Relaxed structures: NbV3O8

One point defect at a time was put into NbV3O8: O vacancy (site 2 of 3); O vacancy (site 3 of 3); O interstitial. The perfect cell has 24 atoms. Its lattice was held, and the atoms relaxed.

NbV3O8 (Cmmm), spin-polarized, relaxed in r2SCAN:
{"group": "Cmmm", "cell": {"a": 6.489, "b": 6.526, "c": 5.84}, "sites": [["Nb", "2d", 0, 0, 0.5], ["O", "4g", 0.2038, 0.5, 0], ["O", "4h", 0.1926, 0.5, 0.5], ["O", "8n", 0, 0.2021, 0.2461], ["V", "2a", 0, 0, 0], ["V", "4l", 0, 0.5, 0.2368]]}

A neutral O vacancy (site 2 of 3) in NbV3O8 (Cmmm), 24-atom cell, spin-polarized, relaxed in r2SCAN:
23
Lattice="0 6.4889 0 6.5255 0 0 -3.2628 -3.2444 -5.8402" pbc="T T T"
O 0.037 -1.96 -5.776
O 3.238 -1.359 -5.836
V 0.022 -0.004 -5.762
O 3.238 1.352 -5.836
O 0.037 1.953 -5.776
V 3.235 -0.004 -4.486
O -1.347 -0.004 -4.386
O 1.342 -0.004 -4.369
O -2.115 3.241 -4.438
V -0.313 3.241 -4.449
O 3.231 -1.34 -2.992
Nb -0.03 -0.004 -2.975
O 3.231 1.332 -2.992
O 0.046 2.007 -2.979
O 0.046 4.474 -2.979
Nb 3.434 3.241 -2.679
O 1.337 -0.004 -1.473
O 5.181 -0.004 -1.521
V 3.245 -0.004 -1.398
V 0.102 3.241 -1.382
O 1.979 3.241 -1.424
O 4.676 3.241 -1.344
V 0.028 -0.004 -0.157

A neutral O vacancy (site 2 of 3) in NbV3O8 (Cmmm), 24-atom cell, spin-polarized, relaxed in PBEsol:
23
Lattice="0 6.4895 0 6.5221 0 0 -3.261 -3.2448 -5.7659" pbc="T T T"
O 0.002 -1.943 -5.709
V 0.004 -0.004 -5.66
O 0.002 1.935 -5.709
O -1.387 -0.004 -4.373
O 1.369 -0.004 -4.361
V 3.235 -0.004 -4.41
O -2.134 3.241 -4.4
V -0.309 3.241 -4.399
Nb -0.027 -0.004 -2.962
O 3.252 -1.312 -2.933
O 3.252 1.304 -2.933
O 0.017 2.007 -2.927
O 0.017 4.475 -2.927
Nb 3.431 3.241 -2.637
O 1.385 -0.004 -1.463
V 3.28 -0.004 -1.371
O 5.171 -0.004 -1.438
O 1.957 3.241 -1.411
V 0.088 3.241 -1.349
O 4.671 3.241 -1.291
V 0.08 -0.004 -0.229
O 6.513 1.877 -0.003
O 6.513 4.605 -0.003

A neutral O vacancy (site 3 of 3) in NbV3O8 (Cmmm), 24-atom cell, spin-polarized, relaxed in r2SCAN:
{"group": "Imm2", "cell": {"a": 6.526, "b": 11.68, "c": 6.489}, "sites": [["Nb", "2a", 0, 0, 0.9395], ["Nb", "2b", 0, 0.5, 0.9964], ["O", "2a", 0, 0, 0.6529], ["O", "2b", 0, 0.5, 0.3019], ["O", "2b", 0, 0.5, 0.6974], ["O", "4d", 0, 0.2538, 0.7104], ["O", "4d", 0, 0.2586, 0.2996], ["O", "8e", 0.1961, 0.1187, 0.014], ["O", "8e", 0.2099, 0.3756, 0.9933], ["V", "4d", 0, 0.1502, 0.5143], ["V", "4d", 0, 0.2504, 0.012], ["V", "4d", 0, 0.3763, 0.5012]]}

A neutral O vacancy (site 3 of 3) in NbV3O8 (Cmmm), 24-atom cell, spin-polarized, relaxed in PBEsol:
{"group": "Imm2", "cell": {"a": 6.522, "b": 11.532, "c": 6.49}, "sites": [["Nb", "2a", 0, 0, 0.9342], ["Nb", "2b", 0, 0.5, 0.9978], ["O", "2a", 0, 0, 0.6466], ["O", "2b", 0, 0.5, 0.305], ["O", "2b", 0, 0.5, 0.6987], ["O", "4d", 0, 0.2577, 0.299], ["O", "4d", 0, 0.2584, 0.7139], ["O", "8e", 0.1975, 0.1205, 0.0099], ["O", "8e", 0.2137, 0.3752, 0.9983], ["V", "4d", 0, 0.1537, 0.5138], ["V", "4d", 0, 0.2507, 0.0096], ["V", "4d", 0, 0.3764, 0.502]]}

A neutral O interstitial in NbV3O8 (Cmmm), 24-atom cell, spin-polarized, relaxed in r2SCAN:
{"group": "C2", "cell": {"a": 9.203, "b": 11.68, "c": 6.489, "beta": 134.84}, "sites": [["Nb", "4c", 0.2174, 0.0073, 0.9276], ["O", "2b", 0, 0.0625, 0.5], ["O", "4c", 0.0383, 0.8761, 0.7899], ["O", "4c", 0.0577, 0.6262, 0.8118], ["O", "4c", 0.0579, 0.1389, 0.8713], ["O", "4c", 0.069, 0.3693, 0.8119], ["O", "4c", 0.189, 0.4828, 0.259], ["O", "4c", 0.2323, 0.7545, 0.6602], ["O", "4c", 0.2372, 0.253, 0.6863], ["O", "4c", 0.2457, 0.4939, 0.6954], ["V", "4c", 0.2161, 0.3752, 0.51], ["V", "4c", 0.2307, 0.1207, 0.5089], ["V", "4c", 0.2344, 0.7516, 0.9287]]}

A neutral O interstitial in NbV3O8 (Cmmm), 24-atom cell, spin-polarized, relaxed in PBEsol:
{"group": "C2", "cell": {"a": 9.201, "b": 11.532, "c": 6.49, "beta": 134.86}, "sites": [["Nb", "4c", 0.2198, 0.0079, 0.9349], ["O", "2b", 0, 0.0596, 0.5], ["O", "4c", 0.0373, 0.8737, 0.7894], ["O", "4c", 0.0528, 0.1418, 0.8646], ["O", "4c", 0.0566, 0.6279, 0.8089], ["O", "4c", 0.0715, 0.3693, 0.8143], ["O", "4c", 0.1868, 0.4848, 0.2555], ["O", "4c", 0.2335, 0.7526, 0.661], ["O", "4c", 0.2375, 0.2484, 0.6873], ["O", "4c", 0.2494, 0.4975, 0.7001], ["V", "4c", 0.2216, 0.3751, 0.5112], ["V", "4c", 0.226, 0.1196, 0.5071], ["V", "4c", 0.2342, 0.7525, 0.9312]]}
